Crystal record: Cd3BeSe4 (Cmmm)

This crystal was built from Cd3ZnSe4 (Cmmm; itself made from CdSe by substitution) by replacing Zn by Be.

VASP relaxed the cell in PBEsol, with PBE PAW potentials (Be, Se, Cd), a 450 eV cutoff, Gaussian smearing of 0.1 eV. A copy was also relaxed with the machine-learned potential PET-OMat-S.

Computing times, on virtual CPUs of a shared server
Method | k-points | One run
PBEsol (VASP) | 6×6×10 | 3.8 min on 1 CPU
PET-OMat-S | n/a | under 1 s on 1 CPU
One run is the wall time to compute the 8-atom cell from scratch, at fixed geometry with those k-points, plus any analysis of its bands, orbitals and charges, which differs between methods.

A machine-learned potential finds that this structure, once disturbed, distorts and gains at least 111 meV per atom.

Property | PBEsol | PET-OMat-S
Formation energy (eV/atom) | −0.389 | −0.393
Volume per atom (Å³) | 21.00 | 22.39

It has no band gap in PBEsol.

At 0 K, PET-OMat-S finds it unstable, with imaginary vibration at the zone centre (down to 240i cm⁻¹).

The crystal is orthorhombic (Cmmm). Its primitive cell in extended XYZ format, in Å:
8
Lattice="3.897 -5.502 0 3.897 5.502 0 0 0 3.9182" pbc="T T T"
Be 0 0 0
Se 3.897 3.252 0
Se 3.897 -3.252 0
Se 1.99 0 1.959
Se 5.804 0 1.959
Cd 3.897 0 0
Cd 1.949 2.751 1.959
Cd 1.949 -2.751 1.959

Be has 6 Se at 2.25 to 2.79 Å; Cd has 6 Se at 2.73 to 3.25 Å.